Magnetic moments of Sm3MnAs2 (Pnma)

The starting structure is that of Tb3NiGe2 (Pnma), with Tb replaced by Sm, Ni replaced by Mn, and Ge replaced by As.

VASP relaxed the atoms and the lattice in PBE, with PBE PAW potentials (Mn_pv, As, Sm_3), a 520 eV cutoff, Gaussian smearing of 0.1 eV and 2×7×2 k-points along the computed cell's own vectors. The spins are collinear and spin–orbit coupling is left out, so no moment has an orbital part. An atom's moment is the part within a sphere round it, so the atoms' moments needn't add up to the cell's. In a test, such moments on V to Ni lay typically 0.2 to 0.4 μB from measured ordered moments. In a test, a search of spin orders like the one below ended with antiparallel spins for three in four known antiferromagnets, and with parallel ones for seven in eight ferromagnets.

Computing times, on virtual CPUs of a shared Intel Xeon server
Method | k-points | Work | Runs | Total CPU time
PBE (VASP) | 2×7×2 | 1 cell of 24 atoms, relaxed | 8 | 8.1 h
A total includes any relaxation, mostly from another method's geometry, and further runs for band edges, spin states, other properties or references, whose cells and meshes can differ.

The 4f electrons of Sm are frozen in the core, as in Sm³⁺, so no computed moment includes theirs. By Hund's rules the free ion has 0.71 μB, from spin and orbit together, and a crystal's field can lower that. The PBE formation energy is against the pure elements, each relaxed by the same method, and has no fitted corrections. In a test on known compounds, such values lay typically 0.05 eV per atom from measured enthalpies, and over 0.18 in one case of ten. It doesn't show whether the crystal is stable against other compounds.

The crystal is orthorhombic (Pnma). Its 24-atom cell in POSCAR format:
Sm3MnAs2
1.0
11.6392 0 0
0 4.1955 0
0 0 11.6173
Mn As Sm
4 8 12
Direct
0.6352 0.25 0.366
0.1352 0.25 0.134
0.3648 0.75 0.634
0.8648 0.75 0.866
0.9737 0.25 0.8137
0.4737 0.25 0.6863
0.0263 0.75 0.1863
0.5263 0.75 0.3137
0.8081 0.25 0.4959
0.3081 0.25 0.0041
0.1919 0.75 0.5041
0.6919 0.75 0.9959
0.882 0.25 0.0597
0.382 0.25 0.4403
0.118 0.75 0.9403
0.618 0.75 0.5597
0.5554 0.25 0.1224
0.0554 0.25 0.3776
0.4446 0.75 0.8776
0.9446 0.75 0.6224
0.7113 0.25 0.7966
0.2113 0.25 0.7034
0.2887 0.75 0.2034
0.7887 0.75 0.2966

Spin moments in μB, without the 4f electrons of Sm, in the same order of atoms:
PBE: 2.70 −2.70 2.70 −2.70 −0.01 0.01 −0.01 0.01 0.00 0.00 0.00 0.00 0.10 −0.10 0.10 −0.10 −0.08 0.08 −0.08 0.08 0.16 −0.16 0.16 −0.16

Net spin moment of the 24-atom cell, without the 4f electrons of Sm: PBE gives 0.00 μB
Formation energy: PBE gives −0.855 eV/atom
Volume: PBE gives 23.64 Å³ per atom

In PBE the state given has antiparallel spins that cancel, and no gap or one of under 0.1 eV. Its spins started with sizes of 4 μB on Mn. The crystal was first relaxed from a start with parallel spins, and two other patterns of signs were then tried at that geometry. The lower lay 30 meV per atom of Mn below the first state, so it was relaxed in its turn and is the one given. The first had parallel spins, with a net moment of 8.62 μB for this cell. An order that wasn't tried may lie lower. The relaxation kept the symmetry of the atoms and their starting spins. Any distortions of under 0.02 Å were then averaged out.